Monoclinic CuPdIn from first principles

CuPdIn was built from PtPdIn (C2/m) by replacing Pt by Cu.

Method
Structure relaxed by r2SCAN in a DFT program. Relaxed separately: the hybrid HSE06.

Computing times, on virtual CPUs of a shared Intel Xeon server
Method | k-points | One run
r2SCAN | 11×11×8 | 3 min on 1 CPU
HSE06 | 9×9×7 | 82 s on 8 CPUs
One run is the wall time to compute the 6-atom cell from scratch, at fixed geometry with those k-points, plus any analysis of its bands, orbitals and charges, which differs between methods.

The plasma energy is the unscreened one, from the bands' slopes on the Fermi surface, which was sampled on a fine grid of its own, and not on the k-mesh. It is not the plasmon's energy, which is shifted by transitions between bands. Among metals that have been measured, Drude fits to optical data mostly come within 10% of such values for simple and noble metals. They are up to about 40% lower for transition metals and their compounds, and lower still for strongly correlated ones. The mean over directions is a root mean square. The resistivity is only the part that phonons cause in a perfect, ordered crystal, by the Boltzmann equation with harmonic phonons and no thermal expansion. In tests, half of 74 compounds measured 1.1 to 2 times r2SCAN's value, or 1.2 to 2.1 times PBEsol's, in part from their defects. A quarter measured more, carbides often several times as much, and a few about a third less than was computed. The mean over directions is the inverse of the mean conductivity, and is near a polycrystal's value. HSE06 tends to make a metal's bands too wide and its moments too large, so a GGA is often nearer to measurement.

Structure
data_CuPdIn
_symmetry_space_group_name_H-M 'C2/m'
_symmetry_Int_Tables_number 12
_cell_length_a 8.694
_cell_length_b 4.039
_cell_length_c 5.55
_cell_angle_alpha 90
_cell_angle_beta 104.63
_cell_angle_gamma 90
loop_
_atom_site_label
_atom_site_fract_x
_atom_site_fract_y
_atom_site_fract_z
Pd1 0.3378 0 0.1876
In1 0.6586 0 0.3044
Cu1 0 0 0
Cu2 0 0 0.5

Stability
At 0 K, r2SCAN finds no imaginary vibration in a supercell of 192 atoms.

Properties
Property | Method and value
Formation energy (eV/atom) | r2SCAN gives −0.293, HSE06 gives −0.420
Volume per atom (Å³) | r2SCAN gives 15.72, HSE06 gives 15.98
Resistivity from phonons at 300 K (mean over directions), in μΩ cm | r2SCAN gives 9.1
Drude plasma energy (mean over directions), in eV | r2SCAN gives 7.54

It has no band gap in r2SCAN. It has none in HSE06 either.